Relaxed structures: Cu2O

In strained Cu2O, one O atom in 8 was replaced by N or Cl. All runs used one cell of 24 atoms, in which the atoms and the lattice normal to the strained plane relaxed.

N substituting for O in Cu2O (Cmme), under +2.4% of biaxial strain in the (110) plane, 1 in 8, relaxed in PBE (VASP):
{"group": "Fmm2", "cell": {"a": 11.593, "b": 12.479, "c": 8.824}, "sites": [["Cu", "8c", 0, 0.1223, 0.6238], ["Cu", "8c", 0, 0.1252, 0.1242], ["Cu", "8d", 0.1214, 0, 0.3793], ["Cu", "8d", 0.1263, 0, 0.8751], ["Cu", "16e", 0.1249, 0.2494, 0.3743], ["Cu", "16e", 0.249, 0.1241, 0.6241], ["N", "4a", 0, 0, 0.5105], ["O", "4a", 0, 0, 0.0068], ["O", "8b", 0.25, 0.25, 0.0075], ["O", "8c", 0, 0.2494, 0.7408], ["O", "8d", 0.2474, 0, 0.2439]]}

Cl substituting for O in Cu2O (Cmme), under +2.4% of biaxial strain in the (110) plane, 1 in 8, relaxed in PBE (VASP):
{"group": "Fmm2", "cell": {"a": 12.479, "b": 12.486, "c": 8.824}, "sites": [["Cl", "4a", 0, 0, 0.4994], ["Cu", "8c", 0, 0.1151, 0.1359], ["Cu", "8c", 0, 0.1412, 0.6531], ["Cu", "8d", 0.1148, 0, 0.8647], ["Cu", "8d", 0.1458, 0, 0.354], ["Cu", "16e", 0.1258, 0.2406, 0.3825], ["Cu", "16e", 0.2407, 0.1249, 0.6145], ["O", "4a", 0, 0, 0.0011], ["O", "8b", 0.25, 0.25, 0.4993], ["O", "8c", 0, 0.2315, 0.2686], ["O", "8d", 0.2308, 0, 0.7302]]}
